Hexagonal Ru2W3C2N3 from first principles

Ru2W3C2N3 was built from Nb2W3C2N3 (P-6m2; itself made from WN by substitution) by replacing Nb by Ru.

Method
r2SCAN: meta-GGA DFT (our DFT code), gave the structure
HSE06: hybrid DFT (our DFT code), relaxed for itself
PBEsol: plane-wave DFT (our DFT code), relaxed for itself

Computing times, on virtual CPUs of a shared AMD EPYC server
Method | k-points | One run
r2SCAN (our DFT code) | 13×13×2 | 1.9 min on 1 CPU
PBEsol (our DFT code) | 13×13×2 | 62 s on 1 CPU
r2SCAN+SOC (VASP) | 13×13×2 | not given
SCAN (VASP) | 13×13×2 | not given
HSE06 (our DFT code) | 12×12×2 | 48 s on 8 CPUs
One run is the wall time to compute the 10-atom cell from scratch, at fixed geometry with those k-points, plus any analysis of its bands, orbitals and charges, which differs between methods.

A machine-learned potential finds that this structure, once disturbed, distorts and gains at least 59 meV per atom. r2SCAN tends to overstate a metal's moments. The formation energy's elemental references include diamond-cubic C. HSE06 tends to make a metal's bands too wide and its moments too large, so a GGA is often nearer to measurement. The density of states is a broadened average over interpolated bands, and can be 20% or more from the value at the Fermi level itself. The spins were started parallel, and another order may lie lower.

Structure
data_Ru2W3C2N3
_symmetry_space_group_name_H-M 'P-6m2'
_symmetry_Int_Tables_number 187
_cell_length_a 2.892
_cell_length_b 2.892
_cell_length_c 14.052
_cell_angle_alpha 90
_cell_angle_beta 90
_cell_angle_gamma 120
loop_
_atom_site_label
_atom_site_fract_x
_atom_site_fract_y
_atom_site_fract_z
C1 0.6667 0.3333 0.2972
N1 0.6667 0.3333 0.0987
N2 0.6667 0.3333 0.5
Ru1 0 0 0.4002
W1 0 0 0.2041
W2 0 0 0

Properties
Formation energy (eV/atom): r2SCAN gives 0.145, PBEsol gives 0.086
Spin moment per atom (μB): r2SCAN gives 0.20, HSE06 gives 0.29, PBEsol gives 0.04
Volume per atom (Å³): r2SCAN gives 10.18, PBEsol gives 10.00
Density of states at E_F (states/eV per atom): r2SCAN gives 0.49, HSE06 gives 0.24, PBEsol gives 0.72

It has no band gap in r2SCAN, and the states at the Fermi level are mainly Ru d and W d. It has none in HSE06 either. LDA in the program VASP disagrees on the formation energy, giving −0.047 eV/atom.

Stability
At 0 K, PBEsol finds it unstable, with imaginary vibration at the zone centre (down to 152i cm⁻¹). In r2SCAN it is unstable against its elements.